Cu3BiO6 (Cmmm)

The starting structure is a calculated one from the Alexandria database (agm006047100).

How was it computed?
Structure relaxed by r2SCAN in the program VASP. Relaxed separately: the machine-learned potential SevenNet-l3i5 and BEEF-vdW (VASP).

Computing times, on virtual CPUs of a shared Intel Xeon server
Method | k-points | One run
r2SCAN (VASP) | 6×6×10 | not given
r2SCAN (GPAW) | 6×6×10 | 5 min on 8 CPUs
BEEF-vdW (VASP) | 6×6×10 | not given
revTPSS (VASP) | 6×6×10 | not given
SevenNet-l3i5 | n/a | under 1 s on 1 CPU
One run is the wall time to compute the 10-atom cell from scratch, at fixed geometry with those k-points, plus any analysis of its bands, orbitals and charges, which differs between methods.

A machine-learned potential finds that this structure, once disturbed, distorts and gains at least 48 meV per atom. BEEF-vdW is a GGA with nonlocal correlation for dispersion forces, fitted with surface chemistry in mind. The density of states is a broadened average over interpolated bands, and can be 20% or more from the value at the Fermi level itself.

Where are the atoms?
The crystal is orthorhombic (Cmmm). Its primitive cell in POSCAR format:
Cu3BiO6
1.0
3.3763 -4.9051 0
3.3763 4.9051 0
0 0 3.3669
O Cu Bi
6 3 1
Direct
0.8467 0.1533 0.5
0.1533 0.8467 0.5
0.8242 0.5684 0
0.1758 0.4316 0
0.5684 0.8242 0
0.4316 0.1758 0
0.5 0.5 0
0 0.5 0.5
0.5 0 0.5
0 0 0

What does the calculation predict?
Property | Method and value
Formation energy (eV/atom) | r2SCAN gives −0.705, SevenNet-l3i5 gives −0.640, BEEF-vdW gives −0.601
Volume per atom (Å³) | r2SCAN gives 11.15, SevenNet-l3i5 gives 11.49, BEEF-vdW gives 11.84
Density of states at E_F (states/eV per atom) | r2SCAN gives 0.86, BEEF-vdW gives 1.01

It has no band gap in r2SCAN, and the states at the Fermi level are mainly O p and Cu d. In GPAW, r2SCAN gives a formation energy of −0.640 eV/atom. The hybrid HSE06 in the program VASP has no result, as it failed a test of convergence.

What is known of its stability?
At 0 K, SevenNet-l3i5 finds it unstable, with imaginary vibration at the zone centre (down to 169i cm⁻¹).